Crystal record: Y4RuPt3 (P4/mmm)

The starting structure is a calculated one from the Alexandria database (agm005981685).

How was it computed?
The geometry is from r2SCAN (our DFT code, 500 eV cutoff) under symmetry constraints. Values from PBEsol (our DFT code) and the machine-learned potential PET-OMat-S follow a separate relaxation.

Computing times, on virtual CPUs of a shared AMD EPYC server
Method | k-points | One run
r2SCAN (our DFT code) | 12×12×3 | 60 s on 1 CPU
r2SCAN (VASP) | 12×12×3 | not given
PBEsol (our DFT code) | 12×12×3 | 39 s on 1 CPU
r2SCAN+SOC (our DFT code) | 12×12×3 | 86 s on 2 CPUs
HSE06 (our DFT code) | 11×11×3 | 43 s on 8 CPUs
PET-OMat-S | n/a | under 1 s on 1 CPU
One run is the wall time to compute the 8-atom cell from scratch, at fixed geometry with those k-points, plus any analysis of its bands, orbitals and charges, which differs between methods.

The density of states is a broadened average over interpolated bands, and can be 20% or more from the value at the Fermi level itself.

Where are the atoms?
The crystal is tetragonal (P4/mmm). Its primitive cell in fractional coordinates:
a, b, c = 3.455, 3.455, 13.869 Å; α, β, γ = 90°, 90°, 90°
Y 0 0 0.1198
Y 0 0 0.8802
Y 0 0 0.3739
Y 0 0 0.6261
Ru 0.5 0.5 0
Pt 0.5 0.5 0.5
Pt 0.5 0.5 0.2479
Pt 0.5 0.5 0.7521

What does the calculation predict?
Property | Method and value
Formation energy (eV/atom) | r2SCAN gives −1.081, PBEsol gives −0.959, PET-OMat-S gives −0.993
Volume per atom (Å³) | r2SCAN gives 20.70, PBEsol gives 20.11, PET-OMat-S gives 20.98
Bulk modulus (GPa) | PBEsol gives 125, PET-OMat-S gives 109
Density of states at E_F (states/eV per atom) | r2SCAN gives 0.40, PBEsol gives 0.41
Shear modulus (GPa) | PBEsol gives 45, PET-OMat-S gives 41
Debye temperature from elasticity (K) | PBEsol gives 251, PET-OMat-S gives 243
Highest phonon at Γ (cm⁻¹) | PBEsol gives 220, PET-OMat-S gives 202

It has no band gap in r2SCAN. It has none in HSE06 either.

What is known of its stability?
At 0 K, PBEsol finds no imaginary vibration at the zone centre.